Relaxed structures: BeZn3S4

A uniaxial stress strained BeZn3S4 along [1-100]. Positive strain is tensile. Indices refer to the conventional cell of the ordered crystal (R3m). On the cubic axes of the simpler crystal in which Be and Zn aren't told apart, [1-100] is of the type <211>. The atoms and the rest of the lattice relaxed, so that the only stress is the imposed one.

BeZn3S4 (R3m), +0.8% uniaxial strain along [1-100], relaxed in r2SCAN:
{"group": "Cm", "cell": {"a": 6.499, "b": 3.711, "c": 12.363, "beta": 99.87}, "sites": [["Be", "2a", 0.2471, 0.5, 0.2395], ["S", "2a", 0.1837, 0, 0.5506], ["S", "2a", 0.1899, 0.5, 0.0679], ["S", "2a", 0.4303, 0, 0.2906], ["S", "2a", 0.4369, 0.5, 0.8095], ["Zn", "2a", 0.2464, 0, 0.741], ["Zn", "2a", 0.4931, 0, 0.4818], ["Zn", "2a", 0.4995, 0.5, 0.9998]]}

BeZn3S4 (R3m), +0.8% uniaxial strain along [1-100], relaxed in PBEsol:
{"group": "Cm", "cell": {"a": 6.458, "b": 3.688, "c": 12.286, "beta": 99.86}, "sites": [["Be", "2a", 0.2471, 0.5, 0.2401], ["S", "2a", 0.1838, 0, 0.5505], ["S", "2a", 0.19, 0.5, 0.0682], ["S", "2a", 0.4302, 0, 0.2901], ["S", "2a", 0.437, 0.5, 0.8095], ["Zn", "2a", 0.2463, 0, 0.7409], ["Zn", "2a", 0.493, 0, 0.4815], ["Zn", "2a", 0.4994, 0.5, 0]]}

BeZn3S4 (R3m), +1.6% uniaxial strain along [1-100], relaxed in r2SCAN:
{"group": "Cm", "cell": {"a": 6.55, "b": 3.7, "c": 12.341, "beta": 99.76}, "sites": [["Be", "2a", 0.2479, 0.5, 0.2395], ["S", "2a", 0.1838, 0, 0.5505], ["S", "2a", 0.1904, 0.5, 0.0676], ["S", "2a", 0.4304, 0, 0.2905], ["S", "2a", 0.4373, 0.5, 0.8093], ["Zn", "2a", 0.2458, 0, 0.7412], ["Zn", "2a", 0.4923, 0, 0.4821], ["Zn", "2a", 0.499, 0.5, 0]]}

BeZn3S4 (R3m), +1.6% uniaxial strain along [1-100], relaxed in PBEsol:
{"group": "Cm", "cell": {"a": 6.51, "b": 3.677, "c": 12.262, "beta": 99.74}, "sites": [["Be", "2a", 0.2476, 0.5, 0.2402], ["S", "2a", 0.184, 0, 0.5503], ["S", "2a", 0.1904, 0.5, 0.0679], ["S", "2a", 0.4304, 0, 0.29], ["S", "2a", 0.4374, 0.5, 0.8093], ["Zn", "2a", 0.2458, 0, 0.7411], ["Zn", "2a", 0.4923, 0, 0.4817], ["Zn", "2a", 0.499, 0.5, 0.0001]]}

BeZn3S4 (R3m), +2.4% uniaxial strain along [1-100], relaxed in r2SCAN:
{"group": "Cm", "cell": {"a": 6.602, "b": 3.69, "c": 12.319, "beta": 99.66}, "sites": [["Be", "2a", 0.2489, 0.5, 0.2395], ["S", "2a", 0.1839, 0, 0.5504], ["S", "2a", 0.1909, 0.5, 0.0674], ["S", "2a", 0.4303, 0, 0.2904], ["S", "2a", 0.4376, 0.5, 0.8091], ["Zn", "2a", 0.2452, 0, 0.7414], ["Zn", "2a", 0.4915, 0, 0.4823], ["Zn", "2a", 0.4987, 0.5, 0.0002]]}

BeZn3S4 (R3m), +2.4% uniaxial strain along [1-100], relaxed in PBEsol:
{"group": "Cm", "cell": {"a": 6.561, "b": 3.667, "c": 12.239, "beta": 99.64}, "sites": [["Be", "2a", 0.2482, 0.5, 0.2402], ["S", "2a", 0.1841, 0, 0.5502], ["S", "2a", 0.1909, 0.5, 0.0677], ["S", "2a", 0.4304, 0, 0.2899], ["S", "2a", 0.4377, 0.5, 0.8091], ["Zn", "2a", 0.2453, 0, 0.7414], ["Zn", "2a", 0.4916, 0, 0.482], ["Zn", "2a", 0.4986, 0.5, 0.0003]]}

BeZn3S4 (R3m), +2.4% uniaxial strain along [1-100], other dimensions held, relaxed in r2SCAN:
{"group": "Cm", "cell": {"a": 6.602, "b": 3.722, "c": 12.395, "beta": 100.23}, "sites": [["Be", "2a", 0.249, 0.5, 0.2392], ["S", "2a", 0.1842, 0, 0.5504], ["S", "2a", 0.1902, 0.5, 0.0673], ["S", "2a", 0.4308, 0, 0.2906], ["S", "2a", 0.4373, 0.5, 0.8091], ["Zn", "2a", 0.2452, 0, 0.7415], ["Zn", "2a", 0.492, 0, 0.4824], ["Zn", "2a", 0.4982, 0.5, 0.0002]]}

BeZn3S4 (R3m), +2.4% uniaxial strain along [1-100], other dimensions held, relaxed in PBEsol:
{"group": "Cm", "cell": {"a": 6.561, "b": 3.699, "c": 12.318, "beta": 100.23}, "sites": [["Be", "2a", 0.2485, 0.5, 0.2399], ["S", "2a", 0.1844, 0, 0.5502], ["S", "2a", 0.1902, 0.5, 0.0676], ["S", "2a", 0.431, 0, 0.2901], ["S", "2a", 0.4375, 0.5, 0.8091], ["Zn", "2a", 0.2452, 0, 0.7414], ["Zn", "2a", 0.4921, 0, 0.4821], ["Zn", "2a", 0.4981, 0.5, 0.0003]]}
